Relaxed structures: Fe2PtNi2

The amount of Al in Fe2PtNi2 was varied, by putting it in place of one Ni atom (site 1 of 4) in cells of 20 and 10 atoms. In each cell the atoms and the lattice relaxed.

Al substituting for Ni (site 1 of 4) in Fe2PtNi2 (P4mm), 12.5% Al, spin-polarized, relaxed in PBEsol (VASP):
20
Lattice="-2.59 2.59 0 -2.59 -2.59 0 2.59 0 17.7983" pbc="T T T"
Pt -1.295 -1.295 0.135
Pt -1.295 1.295 0.164
Fe -2.59 0 2.014
Fe 0 0 2.014
Al -1.295 -1.295 3.786
Ni -1.295 1.295 3.779
Fe -2.59 0 5.553
Fe 0 0 5.553
Ni -1.295 -1.295 7.211
Ni -1.295 1.295 7.21
Fe -2.59 0 8.892
Fe 0 0 8.892
Ni -1.295 -1.295 10.566
Ni -1.295 1.295 10.569
Fe -2.59 0 12.242
Fe 0 0 12.242
Ni -1.295 -1.295 13.899
Ni -1.295 1.295 13.903
Pt -2.59 0 15.781
Pt 0 0 15.781

Al substituting for Ni (site 1 of 4) in Fe2PtNi2 (P4mm), 25% Al, spin-polarized, relaxed in PBEsol (VASP):
10
Lattice="2.6255 0 0 0 2.6255 0 0 0 17.4237" pbc="T T T"
Pt 1.313 1.313 0.171
Fe 0 0 1.977
Al 1.313 1.313 3.706
Fe 0 0 5.428
Ni 1.313 1.313 7.03
Fe 0 0 8.696
Ni 1.313 1.313 10.346
Fe 0 0 11.987
Ni 1.313 1.313 13.61
Pt 0 0 15.455
